Relaxed structures: Ta2Nb2MoP5

One point defect at a time was put into Ta2Nb2MoP5: Mo interstitial; Ta interstitial. The perfect cell has 30 atoms. Its lattice was held, and the atoms relaxed.

Ta2Nb2MoP5 (P-6m2), relaxed in PBEsol:
{"group": "P-6m2", "cell": {"a": 3.271, "c": 16.439}, "sites": [["Mo", "1e", "2/3", "1/3", 0], ["Nb", "2i", "2/3", "1/3", 0.3986], ["P", "1b", 0, 0, 0.5], ["P", "2g", 0, 0, 0.0955], ["P", "2g", 0, 0, 0.2973], ["Ta", "2i", "2/3", "1/3", 0.1962]]}

A neutral Mo interstitial in Ta2Nb2MoP5 (P-6m2), 30-atom cell, relaxed in r2SCAN:
{"group": "P31m", "cell": {"a": 5.73, "c": 16.449}, "sites": [["Mo", "1a", 0, 0, 0.6991], ["Mo", "3c", 0, 0.3307, 0.0028], ["Nb", "3c", 0, 0.3312, 0.3927], ["Nb", "3c", 0, 0.3359, 0.5899], ["P", "3c", 0, 0.6096, 0.7018], ["P", "3c", 0, 0.6633, 0.9103], ["P", "3c", 0, 0.664, 0.4903], ["P", "3c", 0, 0.6654, 0.0966], ["P", "3c", 0, 0.6657, 0.2931], ["Ta", "3c", 0, 0.3327, 0.1947], ["Ta", "3c", 0, 0.3372, 0.812]]}

A neutral Mo interstitial in Ta2Nb2MoP5 (P-6m2), 30-atom cell, relaxed in PBEsol:
{"group": "P31m", "cell": {"a": 5.666, "c": 16.439}, "sites": [["Mo", "1a", 0, 0, 0.6992], ["Mo", "3c", 0, 0.3306, 0.0031], ["Nb", "3c", 0, 0.3311, 0.3925], ["Nb", "3c", 0, 0.3345, 0.5892], ["P", "3c", 0, 0.6069, 0.7012], ["P", "3c", 0, 0.663, 0.9106], ["P", "3c", 0, 0.6634, 0.4901], ["P", "3c", 0, 0.6651, 0.0968], ["P", "3c", 0, 0.6655, 0.2935], ["Ta", "3c", 0, 0.3326, 0.1948], ["Ta", "3c", 0, 0.3361, 0.8124]]}

A neutral Ta interstitial in Ta2Nb2MoP5 (P-6m2), 30-atom cell, relaxed in r2SCAN:
31
Lattice="0 5.7302 0 -4.9625 -2.8651 0 0 0 16.4491" pbc="T T T"
Mo -3.368 -1.915 0.059
Mo -1.708 0.935 0.057
Mo -0.047 3.815 0.059
P -3.361 -0.047 1.585
P -1.706 2.804 1.576
P -0.052 5.683 1.584
Ta -1.705 0.856 3.196
Ta -3.343 3.719 3.182
Ta -0.069 3.719 3.181
P -3.414 -0.139 4.762
P -4.958 2.725 4.764
P -1.703 2.714 4.821
Nb -1.706 0.584 6.348
Nb -3.402 3.714 6.427
Nb -0.007 3.709 6.429
P -1.728 2.267 7.783
P -4.839 -2.706 8.363
P -3.535 0.134 8.361
Nb -1.694 4.305 8.506
Nb -1.71 1.118 10.019
Ta -3.555 -1.697 10.241
Nb -4.829 1.162 10.228
P -1.713 2.982 11.693
P -3.316 0.135 11.821
P -0.102 0.132 11.822
Ta -3.348 -1.84 13.368
Ta -1.709 1.062 13.391
Ta -0.072 3.89 13.368
P -3.366 0.034 14.98
P -0.05 0.033 14.979
P -1.708 2.91 14.999

A neutral Ta interstitial in Ta2Nb2MoP5 (P-6m2), 30-atom cell, relaxed in PBEsol:
31
Lattice="0 5.6661 0 -4.9069 -2.833 0 0 0 16.4385" pbc="T T T"
Mo -3.329 -1.893 0.06
Mo -1.688 0.923 0.056
Mo -0.045 3.773 0.06
P -3.323 -0.046 1.583
P -1.687 2.77 1.571
P -0.05 5.62 1.583
Ta -1.686 0.844 3.195
Ta -3.302 3.675 3.18
Ta -0.071 3.676 3.178
P -3.382 -0.138 4.758
P -4.896 2.691 4.762
P -1.684 2.674 4.828
Nb -1.686 0.561 6.337
Nb -3.361 3.672 6.421
Nb -0.013 3.664 6.424
P -1.728 2.221 7.785
P -4.778 -2.656 8.353
P -3.506 0.143 8.354
Nb -1.67 4.26 8.496
Nb -1.691 1.112 10.013
Ta -3.501 -1.678 10.237
Nb -4.785 1.15 10.225
P -1.69 2.947 11.691
P -3.272 0.142 11.807
P -0.107 0.135 11.808
Ta -3.31 -1.817 13.359
Ta -1.689 1.053 13.388
Ta -0.068 3.848 13.361
P -3.329 0.033 14.971
P -0.047 0.033 14.971
P -1.688 2.881 14.991
